Relaxed structures: La2FeAlO6

In La2FeAlO6, every Fe atom was replaced by Ni or Ru. Each began in the structure of La2FeAlO6, and the atoms and the lattice relaxed within its symmetry.

La2FeAlO6 (C2/m), spin-polarized, relaxed in PBE (GPAW):
{"group": "C2/m", "cell": {"a": 9.549, "b": 5.501, "c": 5.556, "beta": 125.35}, "sites": [["Al", "2c", 0, 0, 0.5], ["Fe", "2b", 0, 0.5, 0], ["La", "4i", 0.2494, 0.5, 0.7428], ["O", "4i", 0.2427, 0, 0.8177], ["O", "8j", 0.0406, 0.244, 0.2987]]}
